Relaxed structures: CdHgS2

Films of CdHgS2 with (11-20) faces were cut to different thicknesses. Each has the bulk's composition, and bare surfaces. Indices refer to the conventional cell of the ordered crystal (R3m). On the cubic axes of the simpler crystal in which Cd and Hg aren't told apart, (11-20) is of the type {110}. The in-plane lattice was held at the bulk's, and all atoms relaxed.

The (11-20) surface of CdHgS2 (R3m), 4.1 Å film, relaxed in PBEsol (VASP):
8
Lattice="7.165 -0.0016 0 -2.4002 6.7723 0 0 0 15.0721" pbc="T T F"
S 5.825 0.924 6.326
S 0.991 4.392 6.293
Cd -1.009 3.22 7.17
Hg 1.331 6.699 7.212
Hg 2.531 3.312 7.86
Cd -2.21 6.606 7.902
S 4.625 4.31 8.746
S 2.191 1.006 8.78

The (11-20) surface of CdHgS2 (R3m), 6.2 Å film, relaxed in PBEsol (VASP):
12
Lattice="7.165 -0.0016 0 -2.4002 6.7723 0 0 0 17.1442" pbc="T T F"
S 1.123 4.227 6.332
S 6 0.901 6.374
Cd -1.085 3.296 6.917
Hg 1.463 6.597 6.882
Cd 7.046 0.141 8.572
S 2.295 0.916 8.572
Hg 2.075 3.477 8.572
S 4.561 4.357 8.572
Cd -1.085 3.296 10.227
Hg 1.463 6.597 10.262
S 6 0.901 10.77
S 1.123 4.227 10.813

The (11-20) surface of CdHgS2 (R3m), 8.3 Å film, relaxed in PBEsol (VASP):
16
Lattice="7.165 -0.0016 0 -2.4002 6.7723 0 0 0 19.2163" pbc="T T F"
S 5.937 0.879 6.345
S 1.109 4.316 6.267
Cd -0.969 3.228 7.042
Hg 1.405 6.645 7.089
Hg 2.324 3.381 8.218
Cd 7.082 0.044 8.4
S 2.278 0.908 8.742
S 4.675 4.293 8.674
S 5.875 0.907 10.542
S 1.078 4.295 10.474
Cd 5.882 3.431 10.816
Hg 1.124 6.768 10.998
Hg 2.605 3.259 12.127
Cd -2.169 6.614 12.175
S 2.31 0.93 12.95
S 4.736 4.265 12.871
